Relaxed structures: RhNi3Cu4

Hydrostatic pressure was applied to RhNi3Cu4. The atoms and the lattice relaxed at each pressure.

RhNi3Cu4 (I4/mmm), spin-polarized, relaxed in r2SCAN:
{"group": "I4/mmm", "cell": {"a": 3.558, "c": 14.44}, "sites": [["Cu", "8g", 0, 0.5, 0.1295], ["Ni", "2b", 0, 0, 0.5], ["Ni", "4e", 0, 0, 0.2497], ["Rh", "2a", 0, 0, 0]]}

RhNi3Cu4 (I4/mmm), at 5 GPa, spin-polarized, relaxed in r2SCAN:
{"group": "I4/mmm", "cell": {"a": 3.531, "c": 14.311}, "sites": [["Cu", "8g", 0, 0.5, 0.1296], ["Ni", "2b", 0, 0, 0.5], ["Ni", "4e", 0, 0, 0.2497], ["Rh", "2a", 0, 0, 0]]}

RhNi3Cu4 (I4/mmm), at 5 GPa, spin-polarized, relaxed in PBEsol:
{"group": "I4/mmm", "cell": {"a": 3.511, "c": 14.304}, "sites": [["Cu", "8g", 0, 0.5, 0.1294], ["Ni", "2b", 0, 0, 0.5], ["Ni", "4e", 0, 0, 0.2499], ["Rh", "2a", 0, 0, 0]]}

RhNi3Cu4 (I4/mmm), at 10 GPa, spin-polarized, relaxed in r2SCAN:
{"group": "I4/mmm", "cell": {"a": 3.507, "c": 14.198}, "sites": [["Cu", "8g", 0, 0.5, 0.1296], ["Ni", "2b", 0, 0, 0.5], ["Ni", "4e", 0, 0, 0.2497], ["Rh", "2a", 0, 0, 0]]}

RhNi3Cu4 (I4/mmm), at 10 GPa, spin-polarized, relaxed in PBEsol:
{"group": "I4/mmm", "cell": {"a": 3.487, "c": 14.2}, "sites": [["Cu", "8g", 0, 0.5, 0.1294], ["Ni", "2b", 0, 0, 0.5], ["Ni", "4e", 0, 0, 0.2499], ["Rh", "2a", 0, 0, 0]]}

RhNi3Cu4 (I4/mmm), at 15 GPa, spin-polarized, relaxed in r2SCAN:
{"group": "I4/mmm", "cell": {"a": 3.485, "c": 14.098}, "sites": [["Cu", "8g", 0, 0.5, 0.1296], ["Ni", "2b", 0, 0, 0.5], ["Ni", "4e", 0, 0, 0.2498], ["Rh", "2a", 0, 0, 0]]}

RhNi3Cu4 (I4/mmm), at 20 GPa, spin-polarized, relaxed in r2SCAN:
{"group": "I4/mmm", "cell": {"a": 3.464, "c": 14.01}, "sites": [["Cu", "8g", 0, 0.5, 0.1297], ["Ni", "2b", 0, 0, 0.5], ["Ni", "4e", 0, 0, 0.2498], ["Rh", "2a", 0, 0, 0]]}

RhNi3Cu4 (I4/mmm), at 20 GPa, spin-polarized, relaxed in PBEsol:
{"group": "I4/mmm", "cell": {"a": 3.446, "c": 14.013}, "sites": [["Cu", "8g", 0, 0.5, 0.1295], ["Ni", "2b", 0, 0, 0.5], ["Ni", "4e", 0, 0, 0.25], ["Rh", "2a", 0, 0, 0]]}

RhNi3Cu4 (I4/mmm), at 20 GPa, spin-polarized, relaxed in HSE06:
{"group": "I4/mmm", "cell": {"a": 3.541, "c": 13.802}, "sites": [["Cu", "8g", 0, 0.5, 0.1292], ["Ni", "2b", 0, 0, 0.5], ["Ni", "4e", 0, 0, 0.2507], ["Rh", "2a", 0, 0, 0]]}
